Computed properties of SrZnSn2 (P21/m)

The starting structure is a calculated one from the Alexandria database (agm002193931).

Structure relaxed by r2SCAN in our DFT code. Relaxed separately: PBEsol (our DFT code) and the machine-learned potential PET-MAD-S 1.6.

Computing times, on virtual CPUs of a shared AMD EPYC server
Method | k-points | One run
r2SCAN (our DFT code) | 9×9×4 | 2.1 min on 1 CPU
r2SCAN (VASP) | 9×9×4 | not given
PBEsol (our DFT code) | 9×9×4 | 91 s on 1 CPU
r2SCAN+SOC (our DFT code) | 9×9×4 | 2 min on 8 CPUs
HSE06 (our DFT code) | 9×9×4 | 55 s on 12 CPUs
HISS (our DFT code) | 9×9×4 | 62 s on 12 CPUs
PET-MAD-S 1.6 | n/a | under 1 s on 1 CPU
One run is the wall time to compute the 8-atom cell from scratch, at fixed geometry with those k-points, plus any analysis of its bands, orbitals and charges, which differs between methods.

The density of states is a broadened average over interpolated bands, and can be 20% or more from the value at the Fermi level itself.

The crystal is monoclinic (P21/m). Its primitive cell in JSON:
{"lattice_angstrom": [[4.9934, 0.0, -0.0068], [0.0, 4.5106, 0.0], [-2.4315, 0.0, 9.7104]], "species": ["Zn", "Zn", "Sr", "Sr", "Sn", "Sn", "Sn", "Sn"], "fractional": [[0.3442, 0.75, 0.6562], [0.6558, 0.25, 0.3438], [0.1348, 0.75, 0.2102], [0.8652, 0.25, 0.7898], [0.3714, 0.75, 0.9218], [0.6286, 0.25, 0.0782], [0.7628, 0.75, 0.5058], [0.2372, 0.25, 0.4942]]}

Property | r2SCAN | PBEsol | PET-MAD-S 1.6
Formation energy (eV/atom) | −0.464 | −0.453 | −0.475
Volume per atom (Å³) | 27.33 | 26.43 | 27.37
Bulk modulus (GPa) | n/a | 47 | 43
Density of states at E_F (states/eV per atom) | 0.22 | 0.24 | n/a
Shear modulus (GPa) | n/a | 24 | 21
Debye temperature from elasticity (K) | n/a | 221 | 208
Highest phonon at Γ (cm⁻¹) | n/a | 203 | 201

It has no band gap in r2SCAN. It has none in HSE06 or HISS either.

At 0 K, PBEsol finds no imaginary vibration at the zone centre.